Mg6FeCoC8 (P-1)

Mg6FeCoC8 was derived from Ca3CoC4 (C2/m) by replacing Ca by Ba, then replacing 50% of the Co by Fe in an ordered pattern, then replacing Ba by Mg.

The geometry is from PBEsol (420 eV cutoff) under symmetry constraints. Values from the hybrid HSE06 follow a separate relaxation.

Computing times, on virtual CPUs of a shared AMD EPYC server
Method | k-points | One run
PBEsol | 6×6×5 | 92 s on 2 CPUs
r2SCAN | 6×6×5 | 76 s on 2 CPUs
HSE06 | 6×6×5 | 2.1 min on 12 CPUs
PBEsol+DMFT (w2dynamics) | 6×8×6 | not given
One run is the wall time to compute the 16-atom cell from scratch, at fixed geometry with those k-points, plus any analysis of its bands, orbitals and charges, which differs between methods. DMFT's k-points and times are for primitive cells, which can have fewer atoms, and one run covers its bands and all the iterations of its loop.

The cell's proportions changed by 32% as it relaxed. A machine-learned potential finds that this structure, once disturbed, distorts and gains at least 21 meV per atom. The formation energy's elemental references include diamond-cubic C. HSE06 tends to make a metal's bands too wide and its moments too large, so a GGA is often nearer to measurement. The spins were started parallel, and another order may lie lower.

The crystal is triclinic (P-1). Its primitive cell in extended XYZ format, in Å:
16
Lattice="-0.8076 -3.2283 4.4565 0.807 -3.2282 -4.4564 6.5634 1.6147 -1.1363" pbc="T T T"
C 4.663 -3.23 -1.288
C 4.578 0.006 -1.359
C 1.984 -4.848 0.223
C 1.9 -1.612 0.151
C 5.493 -3.23 -2.315
C 5.444 0.004 -2.341
C 1.119 -4.846 1.205
C 1.07 -1.612 1.179
Mg 0 0 0
Mg 0 -3.228 0
Mg 2.443 -3.243 -1.548
Mg 1.598 -3.212 2.901
Mg 4.964 -1.63 -4.037
Mg 4.12 -1.599 0.412
Fe 0.404 -1.614 -2.228
Co -0.404 -1.614 2.228

Property | Method and value
Formation energy (eV/atom) | PBEsol gives 0.237
Spin moment per atom (μB) | PBEsol gives 0.06, HSE06 gives 0.19
Volume per atom (Å³) | PBEsol gives 11.43

It has no band gap in PBEsol, and the states at the Fermi level are mainly C p, Fe d and Co d. It has none in HSE06 either. Dynamical mean-field theory (PBEsol+DMFT in w2dynamics; U = 7.3 eV and J = 0.88 eV on Co d; U = 6.6 eV and J = 0.82 eV on Fe d) describes the paramagnet at 600 K. Such results depend on U and J. The paramagnet is a metal whose quasiparticles are damped, so its mass enhancement is rough. It has a mass enhancement of 2.7 and unscreened d moments of up to 1.0 μB.

At 0 K, the machine-learned potential PET-OMat-S finds it unstable, with imaginary vibration at the zone centre (down to 94i cm⁻¹). In PBEsol it is unstable against its elements.